Relaxed structures: CoSi2

In CoSi2, a fraction x of the Si atoms was replaced by Ge. Every composition used one cell of 12 atoms with 8 of these sites, and the atoms and the lattice relaxed.

CoSi2 (Fm-3m), relaxed in r2SCAN (VASP):
{"group": "Fm-3m", "cell": {"a": 5.313}, "sites": [["Co", "4a", 0, 0, 0], ["Si", "8c", 0.25, 0.25, 0.25]]}

CoSi2 (Fm-3m), relaxed in SOGGA11 (VASP):
{"group": "Fm-3m", "cell": {"a": 5.395}, "sites": [["Co", "4a", 0, 0, 0], ["Si", "8c", 0.25, 0.25, 0.25]]}

CoSi2 (Fm-3m), relaxed in r2SCAN+rVV10 (VASP):
{"group": "Fm-3m", "cell": {"a": 5.306}, "sites": [["Co", "4a", 0, 0, 0], ["Si", "8c", 0.25, 0.25, 0.25]]}

CoSi2 (Fm-3m), relaxed in HSE06 (VASP):
{"group": "Fm-3m", "cell": {"a": 5.291}, "sites": [["Co", "4a", 0, 0, 0], ["Si", "8c", 0.25, 0.25, 0.25]]}

CoSi2 (Fm-3m), relaxed in HSEsol (VASP):
{"group": "Fm-3m", "cell": {"a": 5.264}, "sites": [["Co", "4a", 0, 0, 0], ["Si", "8c", 0.25, 0.25, 0.25]]}

Co2Si3Ge (Pn-3m), relaxed in PBEsol (VASP):
{"group": "Pn-3m", "origin": 2, "cell": {"a": 5.375}, "sites": [["Co", "4b", 0, 0, 0], ["Ge", "2a", 0.25, 0.25, 0.25], ["Si", "6d", 0.25, 0.25, 0.75]]}

Co2Si3Ge (Pn-3m), relaxed in SOGGA11 (VASP):
{"group": "Pn-3m", "origin": 2, "cell": {"a": 5.48}, "sites": [["Co", "4b", 0, 0, 0], ["Ge", "2a", 0.25, 0.25, 0.25], ["Si", "6d", 0.25, 0.25, 0.75]]}

CoSiGe (F-43m), relaxed in r2SCAN (VASP):
{"group": "F-43m", "cell": {"a": 5.446}, "sites": [["Co", "4a", 0, 0, 0], ["Ge", "4d", 0.25, 0.25, 0.75], ["Si", "4c", 0.25, 0.25, 0.25]]}

CoSiGe (F-43m), relaxed in LDA (Quantum ESPRESSO):
{"group": "F-43m", "cell": {"a": 5.402}, "sites": [["Co", "4a", 0, 0, 0], ["Ge", "4d", 0.25, 0.25, 0.75], ["Si", "4c", 0.25, 0.25, 0.25]]}

CoSiGe (F-43m), relaxed in SOGGA11 (VASP):
{"group": "F-43m", "cell": {"a": 5.563}, "sites": [["Co", "4a", 0, 0, 0], ["Ge", "4d", 0.25, 0.25, 0.75], ["Si", "4c", 0.25, 0.25, 0.25]]}

CoSiGe (F-43m), relaxed in r2SCAN+rVV10 (VASP):
{"group": "F-43m", "cell": {"a": 5.432}, "sites": [["Co", "4a", 0, 0, 0], ["Ge", "4d", 0.25, 0.25, 0.75], ["Si", "4c", 0.25, 0.25, 0.25]]}

CoSiGe (F-43m), relaxed in HSE06 (VASP):
{"group": "F-43m", "cell": {"a": 5.424}, "sites": [["Co", "4a", 0, 0, 0], ["Ge", "4d", 0.25, 0.25, 0.75], ["Si", "4c", 0.25, 0.25, 0.25]]}

CoSiGe (F-43m), relaxed in HSEsol (VASP):
{"group": "F-43m", "cell": {"a": 5.386}, "sites": [["Co", "4a", 0, 0, 0], ["Ge", "4d", 0.25, 0.25, 0.75], ["Si", "4c", 0.25, 0.25, 0.25]]}

Co2SiGe3 (Pn-3m), relaxed in PBEsol (VASP):
{"group": "Pn-3m", "origin": 2, "cell": {"a": 5.521}, "sites": [["Co", "4b", 0, 0, 0], ["Ge", "6d", 0.25, 0.25, 0.75], ["Si", "2a", 0.25, 0.25, 0.25]]}

Co2SiGe3 (Pn-3m), relaxed in SOGGA11 (VASP):
{"group": "Pn-3m", "origin": 2, "cell": {"a": 5.637}, "sites": [["Co", "4b", 0, 0, 0], ["Ge", "6d", 0.25, 0.25, 0.75], ["Si", "2a", 0.25, 0.25, 0.25]]}

CoGe2 (Fm-3m), relaxed in r2SCAN (VASP):
{"group": "Fm-3m", "cell": {"a": 5.597}, "sites": [["Co", "4a", 0, 0, 0], ["Ge", "8c", 0.25, 0.25, 0.25]]}

CoGe2 (Fm-3m), relaxed in PBEsol (VASP):
{"group": "Fm-3m", "cell": {"a": 5.586}, "sites": [["Co", "4a", 0, 0, 0], ["Ge", "8c", 0.25, 0.25, 0.25]]}

CoGe2 (Fm-3m), relaxed in LDA (Quantum ESPRESSO):
{"group": "Fm-3m", "cell": {"a": 5.533}, "sites": [["Co", "4a", 0, 0, 0], ["Ge", "8c", 0.25, 0.25, 0.25]]}

CoGe2 (Fm-3m), relaxed in SOGGA11 (VASP):
{"group": "Fm-3m", "cell": {"a": 5.702}, "sites": [["Co", "4a", 0, 0, 0], ["Ge", "8c", 0.25, 0.25, 0.25]]}

CoGe2 (Fm-3m), relaxed in r2SCAN+rVV10 (VASP):
{"group": "Fm-3m", "cell": {"a": 5.578}, "sites": [["Co", "4a", 0, 0, 0], ["Ge", "8c", 0.25, 0.25, 0.25]]}
